Crystal record: AuNi2Si (Fm-3m)

AuNi2Si was derived from LiNi2Si (Fm-3m) by replacing Li by Au.

We optimised the atoms and lattice with plane-wave r2SCAN in VASP, keeping the symmetry. For comparison we relaxed it with PBEsol (VASP) and the machine-learned potential SevenNet-0.

Computing times, on virtual CPUs of a shared Intel Xeon server
Method | k-points | One run
r2SCAN (VASP) | 11×11×11 | not given
r2SCAN (GPAW) | 11×11×11 | 5 min on 2 CPUs
PBEsol (VASP) | 11×11×11 | not given
r2SCAN+rVV10 (VASP) | 11×11×11 | not given
SevenNet-0 | n/a | under 1 s on 1 CPU
One run is the wall time to compute the 4-atom cell from scratch, at fixed geometry with those k-points, plus any analysis of its bands, orbitals and charges, which differs between methods.

A machine-learned potential finds that this structure, once disturbed, distorts and gains at least 190 meV per atom. The properties listed below are for a state with no moment on Ni. The Fermi velocity is from interpolated bands, which at times puts it 10 to 20% too low. The density of states is a broadened average over interpolated bands, and can be 20% or more from the value at the Fermi level itself.

The crystal is cubic (Fm-3m). Its primitive cell in JSON:
{"lattice_angstrom": [[0.0, 2.9269, 2.9269], [2.9269, 0.0, 2.9269], [2.9269, 2.9269, 0.0]], "species": ["Au", "Si", "Ni", "Ni"], "fractional": [[0.5, 0.5, 0.5], [0.0, 0.0, 0.0], [0.25, 0.25, 0.25], [0.75, 0.75, 0.75]]}

Formation energy (eV/atom): r2SCAN gives −0.080, PBEsol gives −0.189, SevenNet-0 gives −0.135
Volume per atom (Å³): r2SCAN gives 12.54, PBEsol gives 12.40, SevenNet-0 gives 12.77
Density of states at E_F (states/eV per atom): r2SCAN gives 0.48, PBEsol gives 0.51
Highest phonon at Γ (cm⁻¹): PBEsol gives 226, SevenNet-0 gives 198
Mean Fermi velocity (10⁵ m/s): r2SCAN gives 7.0, PBEsol gives 6.6

It has no band gap in r2SCAN, and the states at the Fermi level are mainly Ni d.

At 0 K, PBEsol finds it unstable against strain.